Relaxed structures: Cs2TeI6

In Cs2TeI6, a fraction x of the I atoms was replaced by Cl. Every composition used one cell of 9 atoms with 6 of these sites, and the atoms and the lattice relaxed.

Cs2TeI4Cl2 (I4/mmm), unstable to distortion according to a learned potential, relaxed in PBEsol (VASP):
{"group": "I4/mmm", "cell": {"a": 8.083, "c": 11.077}, "sites": [["Cl", "4e", 0, 0, 0.23], ["Cs", "4d", 0, 0.5, 0.25], ["I", "8h", 0.2434, 0.2434, 0.5], ["Te", "2a", 0, 0, 0]]}

Cs2TeI3Cl3 (Fmm2), relaxed in PBEsol (VASP):
{"group": "Fmm2", "cell": {"a": 11.005, "b": 11.07, "c": 11.365}, "sites": [["Cl", "4a", 0, 0, 0.2315], ["Cl", "8c", 0, 0.2301, 0.009], ["Cs", "8b", 0.25, 0.25, 0.2483], ["I", "4a", 0, 0, 0.7495], ["I", "8d", 0.2338, 0, 0.4993], ["Te", "4a", 0, 0, 0.0057]]}

Cs2TeICl5 (I4mm), relaxed in PBEsol (VASP):
{"group": "I4mm", "cell": {"a": 7.675, "c": 10.425}, "sites": [["Cl", "2a", 0, 0, 0.752], ["Cl", "8c", 0.2348, 0.2348, 0.9969], ["Cs", "4b", 0, 0.5, 0.2439], ["I", "2a", 0, 0, 0.2755], ["Te", "2a", 0, 0, 0.9973]]}
